Computed properties of CaMgZnWO6 (R3)

This crystal was built from CaZn2TeO6 (R3) by replacing Te by W, then replacing 50% of the Zn by Mg in an ordered pattern.

How was it computed?
The geometry is from r2SCAN (our DFT code, 500 eV cutoff) under symmetry constraints. Values from the hybrid HSE06 (VASP) and PBEsol (our DFT code) follow a separate relaxation.

Computing times, on virtual CPUs of a shared AMD EPYC server
Method | k-points | One run
r2SCAN (our DFT code) | 6×6×6 | 66 s on 1 CPU
PBEsol (our DFT code) | 6×6×6 | 43 s on 1 CPU
r2SCAN+D3(BJ) (our DFT code) | 6×6×6 | 49 s on 1 CPU
DD-r2SCANH (our DFT code) | 3×3×3 | 63 s on 1 CPU
HSE06 (VASP) | 3×3×3 | not given
One run is the wall time to compute the 10-atom cell from scratch, at fixed geometry with those k-points, plus any analysis of its bands, orbitals and charges, which differs between methods. One run of DD-r2SCANH (our DFT code) leaves out the run for its permittivity. Semilocal runs correct the energies, forces and stresses of HSE06 (VASP) for a coarse k-mesh, and a single run's time leaves them out.

Spin-orbit coupling is left out of the properties listed below, though the crystal holds W. The HSE06 k-mesh is coarse, which can put its gap about 0.05 eV off.

Where are the atoms?
The crystal is trigonal (R3). Its primitive cell in fractional coordinates:
a, b, c = 5.669, 5.669, 5.669 Å; α, β, γ = 55.44°, 55.44°, 55.44°
O 0.231 0.5689 0.8612
O 0.5689 0.8612 0.231
O 0.8612 0.231 0.5689
O 0.4374 0.1025 0.6598
O 0.1025 0.6598 0.4374
O 0.6598 0.4374 0.1025
Ca 0.0058 0.0058 0.0058
Mg 0.7926 0.7926 0.7926
Zn 0.2832 0.2832 0.2832
W 0.4885 0.4885 0.4885

What is known of its stability?
At 0 K, r2SCAN finds no imaginary vibration at the zone centre. Its r2SCAN energy of mixing from CaZn2WO6 and CaMg2WO6 in the R3 structure is +9 meV/atom.

What does the calculation predict?
Property | r2SCAN | HSE06 | PBEsol
Band gap (eV) | 3.54 | 4.67 | 3.11
Formation energy (eV/atom) | −2.538 | −2.383 | −2.374
Volume per atom (Å³) | 11.52 | 11.61 | 11.47
Mean static permittivity | 22.0 | n/a | 23.2
Bulk modulus (GPa) | n/a | n/a | 138

In r2SCAN the gap is nearly direct; the valence edge is mainly O p; the conduction edge is mainly W d. VdW-DF2 in the program VASP has no result, as it relaxes the crystal to another structure.